CaPbSn2 (P2/m)

The starting structure is that of CaSn3 (Pm-3m), with 1/3 of the Sn replaced by Pb in one ordered arrangement.

Method
The geometry is from PBE (VASP, 450 eV cutoff) under symmetry constraints. Single-point runs followed with r2SCAN+rVV10 (VASP). Values from the machine-learned potential PET-MAD-S 1.6 follow a separate relaxation.

Computing times, on virtual CPUs of a shared server
Method | k-points | One run
PBE (VASP) | 5×6×3 | 3.7 min on 4 CPUs
r2SCAN+rVV10 (VASP) | 5×6×3 | 5.7 min on 6 CPUs
PET-MAD-S 1.6 | n/a | under 1 s on 1 CPU
One run is the wall time to compute the 12-atom cell from scratch, at fixed geometry with those k-points, plus any analysis of its bands, orbitals and charges, which differs between methods.

The density of states is a broadened average over interpolated bands, and can be 20% or more from the value at the Fermi level itself.

Structure
The crystal is monoclinic (P2/m). Its primitive cell in POSCAR format:
CaPbSn2
1.0
6.8257 0 0.0252
0 4.9001 0
-3.3754 0 10.2009
Ca Sn Pb
3 6 3
Direct
0 0 0
0.3319 0 0.6597
0.6681 0 0.3403
0.3333 0.5 0.1725
0.6667 0.5 0.8275
0.5 0.5 0.5
0.8304 0 0.6655
0 0.5 0.5
0.1696 0 0.3345
0.1627 0.5 0.8305
0.5 0 0
0.8373 0.5 0.1695

Properties
Formation energy (eV/atom): PBE gives −0.363, PET-MAD-S 1.6 gives −0.364
Volume per atom (Å³): PBE gives 28.47, PET-MAD-S 1.6 gives 27.74
Bulk modulus (GPa): PET-MAD-S 1.6 gives 43
Density of states within 0.4 eV of E_F (states/eV per atom): PBE gives 0.46, r2SCAN+rVV10 gives 0.42

It has no band gap in PBE, and the states at the Fermi level are mainly Sn p and Pb p. With 6×9×4 k-points in place of 5×6×3, PBE gives a density of states within 0.4 eV of E_F of 0.42 states/eV per atom.

Stability
At 0 K, PET-MAD-S 1.6 finds a vibration that is very soft or unstable.